Computed properties of HfZrSn2O8 (C2)

This crystal was derived from ZrSnO4 (C2/c) by replacing 50% of the Zr by Hf in an ordered pattern.

r2SCAN: meta-GGA DFT (our DFT code), gave the structure
HSE06: hybrid DFT (VASP), at the r2SCAN geometry
PBEsol: plane-wave DFT (our DFT code), relaxed for itself

Computing times, on virtual CPUs of a shared AMD EPYC server
Method | k-points | One run
r2SCAN (our DFT code) | 6×6×7 | 3.2 min on 1 CPU
PBEsol (our DFT code) | 6×6×7 | 1.8 min on 1 CPU
r2SCAN (our DFT code, second run) | 6×6×7 | 64 s on 1 CPU
RS-DDH (our DFT code) | 3×3×4 | 74 s on 1 CPU
HSE06 (VASP) | 3×3×4 | not given
HSE06+BSE (VASP) | 5×5×6 | not given
One run is the wall time to compute the 12-atom cell from scratch, at fixed geometry with those k-points, plus any analysis of its bands, orbitals and charges, which differs between methods. One run of RS-DDH (our DFT code) leaves out the run for its permittivity. The time of a method with +BSE in its name includes its semilocal bands and screening, but not the run whose gap it borrows.

The crystal is monoclinic (C2). Its primitive cell in POSCAR format:
HfZrSn2O8
1.0
3.4212 -5.2911 -0.0007
3.4212 5.2911 -0.0007
-3.3559 0 3.779
O Hf Zr Sn
8 1 1 2
Direct
0.8924 0.4618 0.6573
0.1057 0.5348 0.3387
0.5382 0.1076 0.8427
0.4652 0.8943 0.1613
0.2104 0.2732 0.7417
0.7878 0.7267 0.2558
0.7268 0.7896 0.7583
0.2733 0.2122 0.2442
0.8633 0.1367 0.25
0.1366 0.8634 0.75
0.4019 0.5981 0.25
0.5983 0.4017 0.75

Hf has 8 O at 2.09 to 2.44 Å; Zr has 8 O at 2.10 to 2.45 Å; Sn has 6 O at 1.99 to 2.22 Å.

Property | r2SCAN | HSE06 | PBEsol
Band gap (eV) | 3.96 | 5.01 | 3.17
Formation energy (eV/atom) | −2.751 | n/a | −2.582
Volume per atom (Å³) | 11.40 | n/a | 11.34
Mean static permittivity | 21.3 | n/a | 23.1
Bulk modulus (GPa) | n/a | n/a | 201
Harmonic-mean electron mass (m_e) | 0.464 | n/a | 0.424

In r2SCAN the gap is indirect; the valence edge is mainly O p; the conduction edge is mainly Sn s and O s. AK13 in the program VASP disagrees on the harmonic-mean electron mass, giving 0.733 m_e. Excitons were added by the Bethe-Salpeter equation (HSE06+BSE, in VASP), on PBEsol bands moved rigidly to the gap of HSE06. The equation's k-mesh and limited bands can put its refractive index 5% off, or 10% near the absorption edge. HSE06's gap is often 1 to 3 eV too narrow in a wide-gap crystal, and about 1 eV in a thin film, which puts the excitons too low by as much, and an index up to 15% too high. In HSE06+BSE, the mean refractive index at 589 nm is 2.22.

At 0 K, r2SCAN finds no imaginary vibration at the zone centre.